Relaxed structures: CaIrFeGe2

In CaIrFeGe2, one Fe atom in 5 was replaced by Cu, Zn or Ru. All runs used one cell of 25 atoms, in which the atoms and the lattice relaxed.

CaIrFeGe2 (I-4m2), spin-polarized, relaxed in r2SCAN+rVV10:
{"group": "I-4m2", "cell": {"a": 4.033, "c": 10.681}, "sites": [["Ca", "2a", 0, 0, 0], ["Fe", "2d", 0, 0.5, 0.75], ["Ge", "4e", 0, 0, 0.3807], ["Ir", "2c", 0, 0.5, 0.25]]}

Cu substituting for Fe in CaIrFeGe2 (I-4m2), 1 in 5, spin-polarized, relaxed in r2SCAN:
{"group": "I-4", "cell": {"a": 9.086, "c": 10.651}, "sites": [["Ca", "2d", 0, 0.5, 0.75], ["Ca", "8g", 0.1001, 0.7998, 0.2534], ["Cu", "2b", 0, 0, 0.5], ["Fe", "8g", 0.0985, 0.298, 0.9997], ["Ge", "4f", 0, 0.5, 0.1306], ["Ge", "8g", 0.0993, 0.8029, 0.8663], ["Ge", "8g", 0.1, 0.7986, 0.6243], ["Ir", "2a", 0, 0, 0], ["Ir", "8g", 0.1042, 0.3051, 0.501]]}

Cu substituting for Fe in CaIrFeGe2 (I-4m2), 1 in 5, spin-polarized, relaxed in PBEsol:
{"group": "I-4", "cell": {"a": 9.056, "c": 10.324}, "sites": [["Ca", "2d", 0, 0.5, 0.75], ["Ca", "8g", 0.0986, 0.8006, 0.2503], ["Cu", "2b", 0, 0, 0.5], ["Fe", "8g", 0.0959, 0.3007, 0.0001], ["Ge", "4f", 0, 0.5, 0.1235], ["Ge", "8g", 0.1027, 0.8003, 0.8784], ["Ge", "8g", 0.1057, 0.7878, 0.627], ["Ir", "2a", 0, 0, 0], ["Ir", "8g", 0.0988, 0.2966, 0.4993]]}

Cu substituting for Fe in CaIrFeGe2 (I-4m2), 1 in 5, spin-polarized, relaxed in r2SCAN+rVV10:
{"group": "I-4", "cell": {"a": 9.036, "c": 10.636}, "sites": [["Ca", "2d", 0, 0.5, 0.75], ["Ca", "8g", 0.1002, 0.7998, 0.2535], ["Cu", "2b", 0, 0, 0.5], ["Fe", "8g", 0.0984, 0.2978, 0.9996], ["Ge", "4f", 0, 0.5, 0.1313], ["Ge", "8g", 0.0994, 0.8029, 0.8655], ["Ge", "8g", 0.1001, 0.7988, 0.625], ["Ir", "2a", 0, 0, 0], ["Ir", "8g", 0.1041, 0.3052, 0.5011]]}

Zn substituting for Fe in CaIrFeGe2 (I-4m2), 1 in 5, spin-polarized, relaxed in r2SCAN:
{"group": "I-4", "cell": {"a": 9.105, "c": 10.672}, "sites": [["Ca", "2d", 0, 0.5, 0.75], ["Ca", "8g", 0.0999, 0.7997, 0.2514], ["Fe", "8g", 0.1006, 0.2986, 0.0003], ["Ge", "4f", 0, 0.5, 0.1303], ["Ge", "8g", 0.099, 0.8012, 0.8688], ["Ge", "8g", 0.1019, 0.7957, 0.6283], ["Ir", "2a", 0, 0, 0], ["Ir", "8g", 0.1022, 0.3038, 0.5002], ["Zn", "2b", 0, 0, 0.5]]}

Zn substituting for Fe in CaIrFeGe2 (I-4m2), 1 in 5, spin-polarized, relaxed in PBEsol:
{"group": "I-4", "cell": {"a": 9.057, "c": 10.375}, "sites": [["Ca", "2d", 0, 0.5, 0.75], ["Ca", "8g", 0.098, 0.7998, 0.2485], ["Fe", "8g", 0.0952, 0.3011, 0.9999], ["Ge", "4f", 0, 0.5, 0.1234], ["Ge", "8g", 0.1041, 0.7995, 0.8801], ["Ge", "8g", 0.1083, 0.7826, 0.6309], ["Ir", "2a", 0, 0, 0], ["Ir", "8g", 0.0971, 0.2942, 0.4987], ["Zn", "2b", 0, 0, 0.5]]}

Zn substituting for Fe in CaIrFeGe2 (I-4m2), 1 in 5, spin-polarized, relaxed in r2SCAN+rVV10:
{"group": "I-4", "cell": {"a": 9.058, "c": 10.657}, "sites": [["Ca", "2d", 0, 0.5, 0.75], ["Ca", "8g", 0.0998, 0.7996, 0.2517], ["Fe", "8g", 0.1003, 0.2983, 0.0002], ["Ge", "4f", 0, 0.5, 0.1309], ["Ge", "8g", 0.099, 0.8014, 0.8678], ["Ge", "8g", 0.1019, 0.7956, 0.6288], ["Ir", "2a", 0, 0, 0], ["Ir", "8g", 0.1026, 0.304, 0.5004], ["Zn", "2b", 0, 0, 0.5]]}

Ru substituting for Fe in CaIrFeGe2 (I-4m2), 1 in 5, spin-polarized, relaxed in r2SCAN:
{"group": "I-4", "cell": {"a": 9.131, "c": 10.6}, "sites": [["Ca", "2d", 0, 0.5, 0.75], ["Ca", "8g", 0.0996, 0.7992, 0.2542], ["Fe", "8g", 0.0974, 0.2975, 0.0007], ["Ge", "4f", 0, 0.5, 0.1284], ["Ge", "8g", 0.0976, 0.7993, 0.6223], ["Ge", "8g", 0.0982, 0.8039, 0.8666], ["Ir", "2a", 0, 0, 0], ["Ir", "8g", 0.1074, 0.3063, 0.5009], ["Ru", "2b", 0, 0, 0.5]]}

Ru substituting for Fe in CaIrFeGe2 (I-4m2), 1 in 5, spin-polarized, relaxed in PBEsol:
{"group": "I-4", "cell": {"a": 9.142, "c": 10.211}, "sites": [["Ca", "2d", 0, 0.5, 0.75], ["Ca", "8g", 0.0992, 0.8004, 0.2514], ["Fe", "8g", 0.0984, 0.2989, 0.0013], ["Ge", "4f", 0, 0.5, 0.1233], ["Ge", "8g", 0.0997, 0.8008, 0.8767], ["Ge", "8g", 0.1026, 0.7942, 0.622], ["Ir", "2a", 0, 0, 0], ["Ir", "8g", 0.1014, 0.3025, 0.5], ["Ru", "2b", 0, 0, 0.5]]}

Ru substituting for Fe in CaIrFeGe2 (I-4m2), 1 in 5, spin-polarized, relaxed in r2SCAN+rVV10:
{"group": "I-4", "cell": {"a": 9.085, "c": 10.577}, "sites": [["Ca", "2d", 0, 0.5, 0.75], ["Ca", "8g", 0.0995, 0.7992, 0.2544], ["Fe", "8g", 0.0972, 0.2973, 0.0007], ["Ge", "4f", 0, 0.5, 0.1293], ["Ge", "8g", 0.0978, 0.7989, 0.6228], ["Ge", "8g", 0.0982, 0.8039, 0.8656], ["Ir", "2a", 0, 0, 0], ["Ir", "8g", 0.1076, 0.3066, 0.501], ["Ru", "2b", 0, 0, 0.5]]}
